Computed properties of NiAg3Cu4 (Pmm2)

The starting structure is that of Cu (Fm-3m), with 1/8 of the Cu replaced by Ni and 3/8 of the Cu replaced by Ag in one ordered arrangement.

How was it computed?
VASP relaxed the cell in PBEsol, with PBE PAW potentials (Ni, Cu, Ag), a 500 eV cutoff, Gaussian smearing of 0.1 eV. A copy was also relaxed with the machine-learned potential PET-OMat-S.

Computing times, on virtual CPUs of a shared Intel Xeon server
Method | k-points | One run
PBEsol (VASP) | 10×10×5 | 2.5 min on 2 CPUs
r2SCAN (VASP) | 10×10×5 | 5 min on 4 CPUs
PET-OMat-S | n/a | under 1 s on 1 CPU
One run is the wall time to compute the 8-atom cell from scratch, at fixed geometry with those k-points, plus any analysis of its bands, orbitals and charges, which differs between methods.

The properties listed below are for a state with no moment on Ni. The density of states is a broadened average over interpolated bands, and can be 20% or more from the value at the Fermi level itself.

Where are the atoms?
The crystal is orthorhombic, Pmm2 (No. 25), with a = 3.728 Å, b = 3.779 Å, c = 7.518 Å. Its sites are Ni 1c (1/2, 0, 0.236); Cu 1a (0, 0, 0.004), 1d (1/2, 1/2, 0.002), 1a (0, 0, 0.493), 1b (0, 1/2, 0.764); Ag 1b (0, 1/2, 0.240), 1d (1/2, 1/2, 0.499), 1c (1/2, 0, 0.761).

What is known of its stability?
At 0 K, PET-OMat-S finds no imaginary vibration in a supercell of 32 atoms. In PBEsol it is unstable against its elements.

What does the calculation predict?
Property | Method and value
Formation energy (eV/atom) | PBEsol gives 0.112, PET-OMat-S gives 0.116
Volume per atom (Å³) | PBEsol gives 13.24, PET-OMat-S gives 13.89
Bulk modulus (GPa) | PET-OMat-S gives 122
Density of states at E_F (states/eV per atom) | PBEsol gives 0.31

It has no band gap in PBEsol.